Relaxed structures: CdS

In CdS, a fraction x of the Cd atoms was replaced by Zn. Every composition used one cell of 8 atoms with 4 of these sites, and the atoms and the lattice relaxed.

CdS (Fm-3m), relaxed in r2SCAN+D4 (our DFT code):
{"group": "Fm-3m", "cell": {"a": 5.431}, "sites": [["Cd", "4a", 0, 0, 0], ["S", "4b", 0, 0, 0.5]]}

ZnCd3S4 (Pm-3m), unstable to distortion according to a learned potential, relaxed in r2SCAN (our DFT code):
{"group": "Pm-3m", "cell": {"a": 5.374}, "sites": [["Cd", "3c", 0, 0.5, 0.5], ["S", "1b", 0.5, 0.5, 0.5], ["S", "3d", 0, 0, 0.5], ["Zn", "1a", 0, 0, 0]]}

ZnCd3S4 (Pm-3m), unstable to distortion according to a learned potential, relaxed in PBEsol (VASP):
{"group": "Pm-3m", "cell": {"a": 5.328}, "sites": [["Cd", "3c", 0, 0.5, 0.5], ["S", "1b", 0.5, 0.5, 0.5], ["S", "3d", 0, 0, 0.5], ["Zn", "1a", 0, 0, 0]]}

ZnCd3S4 (Pm-3m), unstable to distortion according to a learned potential, relaxed in LDA (our DFT code):
{"group": "Pm-3m", "cell": {"a": 5.264}, "sites": [["Cd", "3c", 0, 0.5, 0.5], ["S", "1b", 0.5, 0.5, 0.5], ["S", "3d", 0, 0, 0.5], ["Zn", "1a", 0, 0, 0]]}

ZnCd3S4 (Pm-3m), unstable to distortion according to a learned potential, relaxed in HSE06 (our DFT code):
{"group": "Pm-3m", "cell": {"a": 5.376}, "sites": [["Cd", "3c", 0, 0.5, 0.5], ["S", "1b", 0.5, 0.5, 0.5], ["S", "3d", 0, 0, 0.5], ["Zn", "1a", 0, 0, 0]]}

ZnCdS2 (P4/mmm), relaxed in r2SCAN (our DFT code):
{"group": "P4/mmm", "cell": {"a": 3.737, "c": 5.282}, "sites": [["Cd", "1d", 0.5, 0.5, 0.5], ["S", "1b", 0, 0, 0.5], ["S", "1c", 0.5, 0.5, 0], ["Zn", "1a", 0, 0, 0]]}

ZnCdS2 (P4/mmm), relaxed in r2SCAN+D4 (our DFT code):
{"group": "P4/mmm", "cell": {"a": 3.722, "c": 5.26}, "sites": [["Cd", "1d", 0.5, 0.5, 0.5], ["S", "1b", 0, 0, 0.5], ["S", "1c", 0.5, 0.5, 0], ["Zn", "1a", 0, 0, 0]]}

ZnCdS2 (P4/mmm), relaxed in HSE06 (our DFT code):
{"group": "P4/mmm", "cell": {"a": 3.741, "c": 5.288}, "sites": [["Cd", "1d", 0.5, 0.5, 0.5], ["S", "1b", 0, 0, 0.5], ["S", "1c", 0.5, 0.5, 0], ["Zn", "1a", 0, 0, 0]]}

Zn3CdS4 (Pm-3m), unstable to distortion according to a learned potential, relaxed in r2SCAN (our DFT code):
{"group": "Pm-3m", "cell": {"a": 5.182}, "sites": [["Cd", "1b", 0.5, 0.5, 0.5], ["S", "1a", 0, 0, 0], ["S", "3c", 0, 0.5, 0.5], ["Zn", "3d", 0, 0, 0.5]]}

Zn3CdS4 (Pm-3m), unstable to distortion according to a learned potential, relaxed in PBEsol (VASP):
{"group": "Pm-3m", "cell": {"a": 5.138}, "sites": [["Cd", "1b", 0.5, 0.5, 0.5], ["S", "1a", 0, 0, 0], ["S", "3c", 0, 0.5, 0.5], ["Zn", "3d", 0, 0, 0.5]]}

Zn3CdS4 (Pm-3m), unstable to distortion according to a learned potential, relaxed in LDA (our DFT code):
{"group": "Pm-3m", "cell": {"a": 5.079}, "sites": [["Cd", "1b", 0.5, 0.5, 0.5], ["S", "1a", 0, 0, 0], ["S", "3c", 0, 0.5, 0.5], ["Zn", "3d", 0, 0, 0.5]]}

Zn3CdS4 (Pm-3m), unstable to distortion according to a learned potential, relaxed in r2SCAN+D4 (our DFT code):
{"group": "Pm-3m", "cell": {"a": 5.16}, "sites": [["Cd", "1b", 0.5, 0.5, 0.5], ["S", "1a", 0, 0, 0], ["S", "3c", 0, 0.5, 0.5], ["Zn", "3d", 0, 0, 0.5]]}

Zn3CdS4 (Pm-3m), unstable to distortion according to a learned potential, relaxed in HSE06 (our DFT code):
{"group": "Pm-3m", "cell": {"a": 5.192}, "sites": [["Cd", "1b", 0.5, 0.5, 0.5], ["S", "1a", 0, 0, 0], ["S", "3c", 0, 0.5, 0.5], ["Zn", "3d", 0, 0, 0.5]]}
